SrPbZrTiO6 (Pmm2)

SrPbZrTiO6 was derived from Pb2ZrTiO6 (Amm2; itself made from PbTiO3 by substitution) by relaxing it anew from a structure of space group P4mm, then replacing 50% of the Pb by Sn in an ordered pattern, then replacing Sn by Sr.

Method
PBEsol: plane-wave DFT (our DFT code), gave the structure
HSE03: hybrid DFT (our DFT code), at the PBEsol geometry
MACE-MPA-0: machine-learned potential, relaxed for itself

Computing times, on virtual CPUs of a shared Intel Xeon (Granite Rapids) server
Method | k-points | One run
PBEsol (our DFT code) | 4×4×6 | 16 s on 1 CPU
r2SCAN (VASP) | 4×4×6 | not given
HSE03 (our DFT code) | 3×3×3 | 76 s on 1 CPU
MACE-MPA-0 | n/a | under 1 s on 1 CPU
One run is the wall time to compute the 10-atom cell from scratch, at fixed geometry with those k-points, plus any analysis of its bands, orbitals and charges, which differs between methods.

The HSE03 k-mesh misses a band edge, which was reached by a step of 0.51 eV along the PBEsol bands. Spin-orbit coupling is left out of the properties listed below, though the crystal holds Pb.

Structure
The crystal is orthorhombic (Pmm2). Its primitive cell in POSCAR format:
SrPbZrTiO6
1.0
5.6181 0 0
0 5.6452 0
0 0 4.1982
O Ti Zr Sr Pb
6 1 1 1 1
Direct
0.7558 0.2388 0.6237
0.2442 0.2388 0.6237
0.7558 0.7612 0.6237
0.2442 0.7612 0.6237
0 0 0.1217
0.5 0.5 0.0896
0 0 0.544
0.5 0.5 0.5656
0.5 0 0.0314
0 0.5 0.9921

Properties
Band gap (eV): PBEsol gives 2.32, HSE03 gives 3.42
Formation energy (eV/atom): PBEsol gives −2.868, MACE-MPA-0 gives −2.926
Volume per atom (Å³): PBEsol gives 13.31, MACE-MPA-0 gives 14.04
Bulk modulus (GPa): PBEsol gives 126
Harmonic-mean hole mass (m_e): PBEsol gives 0.55
Shear modulus (GPa): PBEsol gives 39

In PBEsol the gap is indirect; the valence edge is mainly O p and Pb s; the conduction edge is mainly Ti d and Zr d.

Stability
At 0 K, PBEsol finds no imaginary vibration at the zone centre, though MACE-MPA-0 finds it unstable against strain.